Orthorhombic Ti2HfCN2 from first principles

The starting structure is that of TiN (Fm-3m), with 1/3 of the Ti replaced by Hf and 1/3 of the N replaced by C in one ordered arrangement.

Method
PBE: plane-wave DFT (Quantum ESPRESSO), gave the structure
MACE-MPA-0: machine-learned potential, relaxed for itself

Computing times, on virtual CPUs of a shared server
Method | k-points | One run
PBE (Quantum ESPRESSO) | 12×12×12 | 2.4 min on 8 CPUs
MACE-MPA-0 | n/a | under 1 s on 1 CPU
One run is the wall time to compute the 6-atom cell from scratch, at fixed geometry with those k-points, plus any analysis of its bands, orbitals and charges, which differs between methods.

The density of states is a broadened average over interpolated bands, and can be 20% or more from the value at the Fermi level itself. The formation energy's elemental references include diamond-cubic C.

Structure
The crystal is orthorhombic, Immm (No. 71), with a = 3.097 Å, b = 4.436 Å, c = 9.265 Å. Its sites are C 2b (1/2, 0, 0); N 4j (0, 1/2, 0.171); Ti 4i (0, 0, 0.163); Hf 2c (0, 0, 1/2).

Properties
Property | PBE | MACE-MPA-0
Formation energy (eV/atom) | −1.473 | −1.519
Volume per atom (Å³) | 10.61 | 10.48
Bulk modulus (GPa) | n/a | 272
Density of states at E_F (states/eV per atom) | 0.34 | n/a

It has no band gap in PBE, and the states at the Fermi level are mainly Ti d.

Stability
At 0 K, MACE-MPA-0 finds no imaginary vibration in a supercell of 48 atoms.